Relaxed structures: Sc3ZrPd2

Films of Sc3ZrPd2 were cut with (110) or (101) faces. Each has the bulk's composition, and bare surfaces. Indices refer to the conventional cell of the ordered crystal (P4/mmm). The in-plane lattice was held at the bulk's, and all atoms relaxed.

The (110) surface of Sc3ZrPd2 (P4/mmm), 9.3 Å film, relaxed in r2SCAN (VASP):
24
Lattice="10.7657 0 0 0 4.7019 0 0 0 19.9851" pbc="T T F"
Sc 0 2.351 6.456
Sc 3.207 2.351 6.503
Sc 7.559 2.351 6.503
Pd 1.623 0 6.665
Zr 5.383 0 6.672
Pd 9.143 0 6.665
Zr 5.383 2.351 8.642
Sc 0 0 8.832
Sc 3.256 0 8.806
Sc 7.51 0 8.806
Pd 1.583 2.351 8.777
Pd 9.183 2.351 8.777
Pd 1.583 0 11.208
Pd 9.183 0 11.208
Sc 0 2.351 11.153
Sc 3.256 2.351 11.179
Sc 7.51 2.351 11.179
Zr 5.383 0 11.343
Pd 1.623 2.351 13.32
Zr 5.383 2.351 13.313
Pd 9.143 2.351 13.32
Sc 0 0 13.529
Sc 3.207 0 13.482
Sc 7.559 0 13.482

The (110) surface of Sc3ZrPd2 (P4/mmm), 9.3 Å film, relaxed in PBEsol (VASP):
24
Lattice="10.5713 0 0 0 4.6565 0 0 0 19.9851" pbc="T T F"
Sc 0 2.328 6.472
Sc 3.168 2.328 6.509
Sc 7.404 2.328 6.509
Pd 1.603 0 6.704
Zr 5.286 0 6.704
Pd 8.968 0 6.704
Zr 5.286 2.328 8.64
Sc 3.227 0 8.832
Sc 7.345 0 8.832
Pd 1.566 2.328 8.768
Pd 9.005 2.328 8.768
Sc 0 0 8.853
Sc 0 2.328 11.132
Pd 1.566 0 11.217
Pd 9.005 0 11.217
Sc 3.227 2.328 11.153
Sc 7.345 2.328 11.153
Zr 5.286 0 11.345
Pd 1.603 2.328 13.281
Zr 5.286 2.328 13.281
Pd 8.968 2.328 13.281
Sc 0 0 13.514
Sc 3.168 0 13.476
Sc 7.404 0 13.476

The (101) surface of Sc3ZrPd2 (P4/mmm), 12.6 Å film, relaxed in r2SCAN (VASP):
24
Lattice="11.2674 0 0 0 3.3248 0 0 0 24.6458" pbc="T T F"
Sc 7.065 0 6.706
Pd 1.21 1.662 6.719
Sc 10.367 0 7.454
Zr 4.59 1.662 7.681
Pd 8.324 1.662 8.444
Sc 2.004 0 8.638
Pd 11.194 1.662 9.594
Sc 6.228 0 9.751
Sc 9.238 0 10.68
Zr 3.684 1.662 10.671
Sc 1.074 0 11.702
Pd 7.272 1.662 11.91
Pd 10.28 1.662 12.736
Sc 5.211 0 12.944
Sc 8.313 0 13.966
Zr 2.6 1.662 13.974
Sc 0.057 0 14.895
Pd 6.357 1.662 15.052
Sc 4.28 0 16.007
Pd 9.228 1.662 16.201
Zr 1.694 1.662 16.965
Sc 7.184 0 17.192
Sc 10.486 0 17.94
Pd 5.075 1.662 17.927

The (101) surface of Sc3ZrPd2 (P4/mmm), 12.6 Å film, relaxed in PBEsol (VASP):
24
Lattice="11.0722 0 0 0 3.2926 0 0 0 24.6458" pbc="T T F"
Sc 6.928 0 6.748
Pd 1.25 1.646 6.792
Sc 10.211 0 7.473
Zr 4.506 1.646 7.745
Pd 8.171 1.646 8.475
Sc 2.011 0 8.702
Pd 11.001 1.646 9.598
Sc 6.111 0 9.775
Sc 9.079 0 10.684
Zr 3.63 1.646 10.724
Sc 1.067 0 11.705
Pd 7.144 1.646 11.924
Pd 10.104 1.646 12.722
Sc 5.109 0 12.94
Zr 2.546 1.646 13.922
Sc 8.168 0 13.962
Sc 0.064 0 14.871
Pd 6.247 1.646 15.048
Sc 4.164 0 15.943
Pd 9.077 1.646 16.171
Zr 1.669 1.646 16.901
Sc 7.037 0 17.173
Sc 10.319 0 17.898
Pd 4.926 1.646 17.854
